Relaxed structures: As4S3Te3

Biaxial strain was applied to a sheet of As4S3Te3 in its plane. Positive strain is tensile. Only the atoms relaxed in the strained cells.

A sheet of As4S3Te3, relaxed in LDA (CP2K):
10
Lattice="0 3.7694 0 -6.5863 0 0 0 0 19.7865" pbc="T T F"
Te -2.216 0 6.485
Te -5.372 1.885 6.844
As -1.123 1.885 8.12
As -4.327 0 8.616
Te -0.032 0 10.111
S -3.41 1.885 10.296
As -5.314 1.885 11.831
As -2.283 0 12.047
S -4.33 0 13.214
S -1.232 1.885 13.176

A sheet of As4S3Te3, -3% biaxial strain in its plane, relaxed in PBEsol (VASP):
10
Lattice="0 3.6677 0 -6.4602 0 0 0 0 19.7865" pbc="T T F"
Te -2.135 0 6.155
Te -5.193 1.834 6.824
As -1.173 1.834 7.853
As -4.229 0 8.682
Te -0.07 0 10.053
S -3.335 1.834 10.418
As -5.246 1.834 11.87
As -2.238 0 12.202
S -4.277 0 13.335
S -1.175 1.834 13.348

A sheet of As4S3Te3, -3% biaxial strain in its plane, relaxed in LDA (CP2K):
10
Lattice="0 3.6565 0 -6.3886 0 0 0 0 19.7865" pbc="T T F"
Te -2.077 0 6.153
Te -5.127 1.828 6.849
As -1.168 1.828 7.878
As -4.165 0 8.695
Te -0.079 0 10.057
S -3.283 1.828 10.422
As -5.222 1.828 11.88
As -2.228 0 12.159
S -4.252 0 13.33
S -1.148 1.828 13.317

A sheet of As4S3Te3, -1.5% biaxial strain in its plane, relaxed in PBEsol (VASP):
10
Lattice="0 3.7244 0 -6.5601 0 0 0 0 19.7865" pbc="T T F"
Te -2.209 0 6.348
Te -5.316 1.862 6.82
As -1.139 1.862 7.995
As -4.31 0 8.634
Te -0.045 0 10.083
S -3.403 1.862 10.348
As -5.293 1.862 11.844
As -2.27 0 12.132
S -4.317 0 13.274
S -1.219 1.862 13.262

A sheet of As4S3Te3, -1.5% biaxial strain in its plane, relaxed in LDA (CP2K):
10
Lattice="0 3.713 0 -6.4874 0 0 0 0 19.7865" pbc="T T F"
Te -2.165 0 6.366
Te -5.262 1.857 6.838
As -1.135 1.857 8.038
As -4.244 0 8.636
Te -0.048 0 10.088
S -3.343 1.857 10.345
As -5.271 1.857 11.859
As -2.257 0 12.08
S -1.18 1.857 13.224
S -4.289 0 13.266

A sheet of As4S3Te3, +1.5% biaxial strain in its plane, relaxed in PBEsol (VASP):
10
Lattice="0 3.8379 0 -6.7599 0 0 0 0 19.7865" pbc="T T F"
Te -2.279 0 6.539
Te -5.513 1.919 6.844
As -1.11 1.919 8.107
As -4.479 0 8.617
Te -0.008 0 10.121
S -3.547 1.919 10.273
As -5.38 1.919 11.783
As -2.347 0 12.089
S -4.407 0 13.181
S -1.349 1.919 13.187

A sheet of As4S3Te3, +1.5% biaxial strain in its plane, relaxed in LDA (CP2K):
10
Lattice="0 3.8261 0 -6.685 0 0 0 0 19.7865" pbc="T T F"
Te -2.252 0 6.565
Te -5.467 1.913 6.858
As -1.113 1.913 8.163
As -4.411 0 8.614
Te -0.017 0 10.128
S -3.483 1.913 10.264
As -5.35 1.913 11.797
As -2.317 0 12.035
S -1.301 1.913 13.148
S -4.373 0 13.168

A sheet of As4S3Te3, +3% biaxial strain in its plane, relaxed in PBEsol (VASP):
10
Lattice="0 3.8946 0 -6.8598 0 0 0 0 19.7865" pbc="T T F"
Te -2.301 0 6.614
Te -5.604 1.947 6.863
As -1.097 1.947 8.145
As -4.562 0 8.617
Te -6.846 0 10.138
S -3.622 1.947 10.242
As -5.424 1.947 11.753
As -2.393 0 12.072
S -4.453 0 13.138
S -1.427 1.947 13.156

A sheet of As4S3Te3, +3% biaxial strain in its plane, relaxed in LDA (CP2K):
10
Lattice="0 3.8827 0 -6.7838 0 0 0 0 19.7865" pbc="T T F"
Te -2.278 0 6.635
Te -5.556 1.941 6.875
As -1.102 1.941 8.196
As -4.494 0 8.616
Te -6.783 0 10.144
S -3.556 1.941 10.238
As -5.388 1.941 11.764
As -2.36 0 12.024
S -4.417 0 13.125
S -1.379 1.941 13.124
